Fe3Co3Pd2PtNi3 (Pm)

Fe3Co3Pd2PtNi3 was derived from FeCoPtNi (Pm; itself made from NiFe by substitution) by replacing 66.7% of the Pt by Pd in an ordered pattern.

How was it computed?
Structure relaxed by PBEsol in the program VASP. Also run on that structure: r2SCAN (VASP).

Computing times, on virtual CPUs of a shared server
Method | k-points | One run
PBEsol (VASP) | 5×11×4 | 2.7 min on 12 CPUs
r2SCAN (VASP) | 5×11×4 | 8.4 min on 12 CPUs
One run is the wall time to compute the 12-atom cell from scratch, at fixed geometry with those k-points, plus any analysis of its bands, orbitals and charges, which differs between methods.

The density of states is a broadened average over interpolated bands, and can be 20% or more from the value at the Fermi level itself. The spins were started parallel, and another order may lie lower.

What does the calculation predict?
Property | PBEsol | r2SCAN
Formation energy (eV/atom) | 0.003 | n/a
Spin moment per atom (μB) | 1.32 | 1.45
Volume per atom (Å³) | 11.82 | n/a
Density of states within 0.4 eV of E_F (states/eV per atom) | 1.07 | 0.79

It has no band gap in PBEsol, and the states at the Fermi level are mainly Co d, Ni d and Fe d. Local-orbital PBE in the program CP2K has no result, as it didn't converge within the allowed steps. The machine-learned potential SevenNet-l3i5 has no result, as it relaxes the crystal to another structure.

Where are the atoms?
Monoclinic, Pm (No. 6), with a = 6.933 Å, b = 2.608 Å, c = 8.574 Å, β = 113.8°
Fe 1a (0.170, 0, 0.331), 1a (0.333, 0, 0.667), 1a (0.660, 0, 0.336)
Co 1b (0.339, 1/2, 0.179), 1b (0.487, 1/2, 0.500), 1b (0.653, 1/2, 0.818)
Ni 1b (0.840, 1/2, 0.186), 1b (0.015, 1/2, 0.495), 1b (0.169, 1/2, 0.826)
Pt 1a (0.998, 0, 0.004)
Pd 1a (0.504, 0, 0.002), 1a (0.830, 0, 0.655)